Relaxed structures: TaSbO5

In TaSbO5, every Sb atom was replaced by P or Bi. Each began in the structure of TaSbO5, and the atoms and the lattice relaxed within its symmetry.

TaSbO5 (P4/n), relaxed in optB88-vdW (VASP):
{"group": "P4/n", "origin": 2, "cell": {"a": 6.924, "c": 3.94}, "sites": [["O", "2c", 0.25, 0.25, 0.2339], ["O", "8g", 0.0317, 0.6821, 0.2664], ["Sb", "2a", 0.25, 0.75, 0], ["Ta", "2c", 0.25, 0.25, 0.7107]]}

TaSbO5 (P4/n), relaxed in vdW-DF3-opt2 (Quantum ESPRESSO):
{"group": "P4/n", "origin": 2, "cell": {"a": 6.893, "c": 3.93}, "sites": [["O", "2c", 0.25, 0.25, 0.2329], ["O", "8g", 0.0318, 0.6805, 0.267], ["Sb", "2a", 0.25, 0.75, 0], ["Ta", "2c", 0.25, 0.25, 0.7103]]}

TaSbO5 (P4/n), relaxed in r2SCAN+D3(BJ) (our DFT code):
{"group": "P4/n", "origin": 2, "cell": {"a": 6.849, "c": 3.927}, "sites": [["O", "2c", 0.25, 0.25, 0.2354], ["O", "8g", 0.0323, 0.6848, 0.2622], ["Sb", "2a", 0.25, 0.75, 0], ["Ta", "2c", 0.25, 0.25, 0.7045]]}

TaSbO5 (P4/n), relaxed in HSE06 (VASP):
{"group": "P4/n", "origin": 2, "cell": {"a": 6.986, "c": 3.929}, "sites": [["O", "2c", 0.25, 0.25, 0.2438], ["O", "8g", 0.0305, 0.707, 0.2587], ["Sb", "2a", 0.25, 0.75, 0], ["Ta", "2c", 0.25, 0.25, 0.7143]]}

TaPO5 (P4/nmm), relaxed in optB88-vdW (VASP):
{"group": "P4/nmm", "origin": 2, "cell": {"a": 6.493, "c": 3.998}, "sites": [["O", "2c", 0.25, 0.25, 0.2749], ["O", "8i", 0.056, 0.75, 0.2202], ["P", "2a", 0.25, 0.75, 0], ["Ta", "2c", 0.25, 0.25, 0.7355]]}

TaBiO5 (P4/n), unstable to distortion according to a learned potential, relaxed in PBEsol (our DFT code):
{"group": "P4/n", "origin": 2, "cell": {"a": 7.069, "c": 3.882}, "sites": [["Bi", "2a", 0.25, 0.75, 0], ["O", "2c", 0.25, 0.25, 0.2251], ["O", "8g", 0.0233, 0.6804, 0.2863], ["Ta", "2c", 0.25, 0.25, 0.7191]]}

TaBiO5 (P4/n), unstable to distortion according to a learned potential, relaxed in optB88-vdW (VASP):
{"group": "P4/n", "origin": 2, "cell": {"a": 7.075, "c": 3.915}, "sites": [["Bi", "2a", 0.25, 0.75, 0], ["O", "2c", 0.25, 0.25, 0.2191], ["O", "8g", 0.0233, 0.6716, 0.2897], ["Ta", "2c", 0.25, 0.25, 0.71]]}

TaBiO5 (P4/n), unstable to distortion according to a learned potential, relaxed in vdW-DF3-opt2 (Quantum ESPRESSO):
{"group": "P4/n", "origin": 2, "cell": {"a": 7.036, "c": 3.905}, "sites": [["Bi", "2a", 0.25, 0.75, 0], ["O", "2c", 0.25, 0.25, 0.2189], ["O", "8g", 0.0237, 0.6704, 0.2895], ["Ta", "2c", 0.25, 0.25, 0.7102]]}

TaBiO5 (P4/n), unstable to distortion according to a learned potential, relaxed in r2SCAN+D3(BJ) (our DFT code):
{"group": "P4/n", "origin": 2, "cell": {"a": 6.983, "c": 3.89}, "sites": [["Bi", "2a", 0.25, 0.75, 0], ["O", "2c", 0.25, 0.25, 0.2202], ["O", "8g", 0.0248, 0.6731, 0.2846], ["Ta", "2c", 0.25, 0.25, 0.7039]]}

TaBiO5 (P4/n), unstable to distortion according to a learned potential, relaxed in HSE06 (VASP):
{"group": "P4/n", "origin": 2, "cell": {"a": 7.094, "c": 3.889}, "sites": [["Bi", "2a", 0.25, 0.75, 0], ["O", "2c", 0.25, 0.25, 0.2305], ["O", "8g", 0.0242, 0.6902, 0.2777], ["Ta", "2c", 0.25, 0.25, 0.7171]]}

TaPO5 (P4/nmm), held on the lattice of TaSbO5, relaxed in r2SCAN (our DFT code):
{"group": "P4/nmm", "origin": 2, "cell": {"a": 6.9, "c": 3.934}, "sites": [["O", "2c", 0.25, 0.25, 0.3166], ["O", "8i", 0.0516, 0.75, 0.1945], ["P", "2a", 0.25, 0.75, 0], ["Ta", "2c", 0.25, 0.25, 0.7841]]}

TaPO5 (P4/nmm), held on the lattice of TaSbO5, relaxed in PBEsol (our DFT code):
{"group": "P4/nmm", "origin": 2, "cell": {"a": 6.931, "c": 3.91}, "sites": [["O", "2c", 0.25, 0.25, 0.315], ["O", "8i", 0.0502, 0.75, 0.1934], ["P", "2a", 0.25, 0.75, 0], ["Ta", "2c", 0.25, 0.25, 0.7934]]}

TaPO5 (P4/nmm), held on the lattice of TaSbO5, relaxed in optB88-vdW (VASP):
{"group": "P4/nmm", "origin": 2, "cell": {"a": 6.924, "c": 3.94}, "sites": [["O", "2c", 0.25, 0.25, 0.309], ["O", "8i", 0.0519, 0.75, 0.1981], ["P", "2a", 0.25, 0.75, 0], ["Ta", "2c", 0.25, 0.25, 0.7876]]}

TaPO5 (P4/nmm), held on the lattice of TaSbO5, relaxed in vdW-DF3-opt2 (Quantum ESPRESSO):
{"group": "P4/nmm", "origin": 2, "cell": {"a": 6.892, "c": 3.93}, "sites": [["O", "2c", 0.25, 0.25, 0.3063], ["O", "8i", 0.0515, 0.75, 0.2005], ["P", "2a", 0.25, 0.75, 0], ["Ta", "2c", 0.25, 0.25, 0.7864]]}

TaPO5 (P4/nmm), held on the lattice of TaSbO5, relaxed in r2SCAN+D3(BJ) (our DFT code):
{"group": "P4/nmm", "origin": 2, "cell": {"a": 6.849, "c": 3.927}, "sites": [["O", "2c", 0.25, 0.25, 0.3114], ["O", "8i", 0.052, 0.75, 0.1979], ["P", "2a", 0.25, 0.75, 0], ["Ta", "2c", 0.25, 0.25, 0.7803]]}

TaPO5 (P4/nmm), held on the lattice of TaSbO5, relaxed in HSE06 (VASP):
{"group": "P4/nmm", "origin": 2, "cell": {"a": 6.986, "c": 3.929}, "sites": [["O", "2c", 0.25, 0.25, 0.3278], ["O", "8i", 0.0508, 0.75, 0.186], ["P", "2a", 0.25, 0.75, 0], ["Ta", "2c", 0.25, 0.25, 0.793]]}
